Crystal record: SrCa3Zn2W2O12 (P1)

SrCa3Zn2W2O12 was derived from Sr2ZnWO6 (P21/c) by replacing 75% of the Sr by Ca in an ordered pattern.

Method
The geometry is from LDA (VASP, 520 eV cutoff). Values from the machine-learned potential PET-OMAD-S follow a separate relaxation.

Computing times, on virtual CPUs of a shared server
Method | k-points | One run
LDA (VASP) | 5×4×3 | 3.7 min on 4 CPUs
PET-OMAD-S | n/a | under 1 s on 1 CPU
One run is the wall time to compute the 20-atom cell from scratch, at fixed geometry with those k-points, plus any analysis of its bands, orbitals and charges, which differs between methods.

Spin-orbit coupling is left out of the properties listed below, though the crystal holds W.

Structure
The crystal is triclinic (P1). Its primitive cell in fractional coordinates:
a, b, c = 5.392, 5.552, 9.393 Å; α, β, γ = 90.19°, 125.28°, 89.87°
O 0.3645 0.2105 0.5487
O 0.3655 0.2861 0.0525
O 0.6373 0.781 0.4456
O 0.6616 0.7217 0.9596
O 0.2436 0.6988 0.5308
O 0.2681 0.8028 0.0495
O 0.7419 0.3083 0.4532
O 0.7448 0.1909 0.9541
O 0.8086 0.5328 0.7396
O 0.837 0.9756 0.2431
O 0.159 0.4618 0.2567
O 0.1672 0.0134 0.7608
Zn 0.9981 0.0042 0.4995
Zn 0.0039 0.4987 0.0024
Ca 0.7388 0.9458 0.7524
Ca 0.7416 0.5593 0.2546
Ca 0.2611 0.0516 0.248
Sr 0.2585 0.457 0.7498
W 0.492 0.4994 0.4955
W 0.5069 0.0004 0.0035

Stability
At 0 K, PET-OMAD-S finds no imaginary vibration in a supercell of 80 atoms. Its LDA energy of mixing from Sr2ZnWO6 and Ca2ZnWO6 in the P21/c structure is +9 meV/atom.

Properties
Property | Method and value
Band gap (eV) | LDA gives 3.01
Formation energy (eV/atom) | LDA gives −2.854
Volume per atom (Å³) | LDA gives 11.48, PET-OMAD-S gives 11.79
Bulk modulus (GPa) | PET-OMAD-S gives 147

In LDA the gap is nearly direct; the valence edge is mainly O p and Zn d; the conduction edge is mainly W d.